Relaxed structures: CdZn4Se4Te

In CdZn4Se4Te, every Zn atom was replaced by Mn or Hg. Each began in the structure of CdZn4Se4Te, and the atoms and the lattice relaxed within its symmetry.

CdZn4Se4Te (Cm), relaxed in PBEsol:
{"group": "Cm", "cell": {"a": 13.636, "b": 4.101, "c": 10.071, "beta": 119.62}, "sites": [["Cd", "2a", 0.1951, 0, 0.7938], ["Se", "2a", 0.0998, 0.5, 0.1437], ["Se", "2a", 0.1995, 0, 0.5358], ["Se", "2a", 0.3079, 0.5, 0.9611], ["Se", "2a", 0.4898, 0.5, 0.7556], ["Te", "2a", 0.4047, 0, 0.3563], ["Zn", "2a", 0.0013, 0, 0.0061], ["Zn", "2a", 0.1085, 0.5, 0.3923], ["Zn", "2a", 0.2945, 0.5, 0.1932], ["Zn", "2a", 0.399, 0, 0.612]]}

CdMn4Se4Te (Cm), held on the lattice of CdZn4Se4Te, spin-polarized, relaxed in PBEsol:
{"group": "Cm", "cell": {"a": 13.635, "b": 4.103, "c": 10.07, "beta": 119.64}, "sites": [["Cd", "2a", 0.1933, 0, 0.7921], ["Mn", "2a", 0.0002, 0, 0.0075], ["Mn", "2a", 0.1125, 0.5, 0.3975], ["Mn", "2a", 0.2914, 0.5, 0.1864], ["Mn", "2a", 0.4015, 0, 0.6151], ["Se", "2a", 0.0984, 0.5, 0.1444], ["Se", "2a", 0.2007, 0, 0.54], ["Se", "2a", 0.3045, 0.5, 0.954], ["Se", "2a", 0.4921, 0.5, 0.7571], ["Te", "2a", 0.4054, 0, 0.3559]]}
